Relaxed structures: TiTaNbAl5

In TiTaNbAl5, every Nb atom was replaced by V, Mo or W. Each began in the structure of TiTaNbAl5, and the atoms and the lattice relaxed within its symmetry.

TiTaNbAl5 (P4/mmm), relaxed in optB86b-vdW (VASP):
{"group": "P4/mmm", "cell": {"a": 3.953, "c": 8.297}, "sites": [["Al", "1a", 0, 0, 0], ["Al", "4i", 0, 0.5, 0.2484], ["Nb", "1d", 0.5, 0.5, 0.5], ["Ta", "1b", 0, 0, 0.5], ["Ti", "1c", 0.5, 0.5, 0]]}

TiTaNbAl5 (P4/mmm), relaxed in r2SCAN+SOC (our DFT code):
{"group": "P4/mmm", "cell": {"a": 3.946, "c": 8.277}, "sites": [["Al", "1a", 0, 0, 0], ["Al", "4i", 0, 0.5, 0.2482], ["Nb", "1d", 0.5, 0.5, 0.5], ["Ta", "1b", 0, 0, 0.5], ["Ti", "1c", 0.5, 0.5, 0]]}

TiTaVAl5 (P4/mmm), relaxed in PBEsol (our DFT code):
{"group": "P4/mmm", "cell": {"a": 3.855, "c": 8.253}, "sites": [["Al", "1a", 0, 0, 0], ["Al", "4i", 0, 0.5, 0.2544], ["Ta", "1b", 0, 0, 0.5], ["Ti", "1c", 0.5, 0.5, 0], ["V", "1d", 0.5, 0.5, 0.5]]}

TiTaVAl5 (P4/mmm), relaxed in r2SCAN+SOC (our DFT code):
{"group": "P4/mmm", "cell": {"a": 3.867, "c": 8.276}, "sites": [["Al", "1a", 0, 0, 0], ["Al", "4i", 0, 0.5, 0.254], ["Ta", "1b", 0, 0, 0.5], ["Ti", "1c", 0.5, 0.5, 0], ["V", "1d", 0.5, 0.5, 0.5]]}

TiTaMoAl5 (P4/mmm), unstable to distortion according to a learned potential, relaxed in PBEsol (our DFT code):
{"group": "P4/mmm", "cell": {"a": 3.893, "c": 8.224}, "sites": [["Al", "1a", 0, 0, 0], ["Al", "4i", 0, 0.5, 0.251], ["Mo", "1d", 0.5, 0.5, 0.5], ["Ta", "1b", 0, 0, 0.5], ["Ti", "1c", 0.5, 0.5, 0]]}

TiTaMoAl5 (P4/mmm), unstable to distortion according to a learned potential, relaxed in r2SCAN+SOC (our DFT code):
{"group": "P4/mmm", "cell": {"a": 3.91, "c": 8.22}, "sites": [["Al", "1a", 0, 0, 0], ["Al", "4i", 0, 0.5, 0.2502], ["Mo", "1d", 0.5, 0.5, 0.5], ["Ta", "1b", 0, 0, 0.5], ["Ti", "1c", 0.5, 0.5, 0]]}

TiTaWAl5 (P4/mmm), unstable to distortion according to a learned potential, relaxed in optB86b-vdW (VASP):
{"group": "P4/mmm", "cell": {"a": 3.912, "c": 8.281}, "sites": [["Al", "1a", 0, 0, 0], ["Al", "4i", 0, 0.5, 0.2508], ["Ta", "1b", 0, 0, 0.5], ["Ti", "1c", 0.5, 0.5, 0], ["W", "1d", 0.5, 0.5, 0.5]]}

TiTaWAl5 (P4/mmm), unstable to distortion according to a learned potential, relaxed in r2SCAN+SOC (our DFT code):
{"group": "P4/mmm", "cell": {"a": 3.913, "c": 8.229}, "sites": [["Al", "1a", 0, 0, 0], ["Al", "4i", 0, 0.5, 0.2508], ["Ta", "1b", 0, 0, 0.5], ["Ti", "1c", 0.5, 0.5, 0], ["W", "1d", 0.5, 0.5, 0.5]]}
